Relaxed structures: TaW

One point defect at a time was put into TaW: W vacancy; Ta-on-W antisite. The perfect cell has 32 atoms. Its lattice was held, and the atoms relaxed.

A neutral W vacancy in TaW (Pm-3m), 32-atom cell, relaxed in PBE (VASP):
{"group": "Fm-3m", "cell": {"a": 12.973}, "sites": [["Ta", "32f", 0.1222, 0.1222, 0.1222], ["Ta", "32f", 0.1259, 0.1259, 0.3741], ["W", "4b", 0, 0, 0.5], ["W", "8c", 0.25, 0.25, 0.25], ["W", "24d", 0, 0.25, 0.25], ["W", "24e", 0, 0, 0.2518]]}

A neutral Ta-on-W antisite in TaW (Pm-3m), 32-atom cell, relaxed in PBE (VASP):
{"group": "Fm-3m", "cell": {"a": 12.973}, "sites": [["Ta", "4a", 0, 0, 0], ["Ta", "32f", 0.1247, 0.1247, 0.3753], ["Ta", "32f", 0.1262, 0.1262, 0.1262], ["W", "4b", 0, 0, 0.5], ["W", "8c", 0.25, 0.25, 0.25], ["W", "24d", 0, 0.25, 0.25], ["W", "24e", 0, 0, 0.249]]}
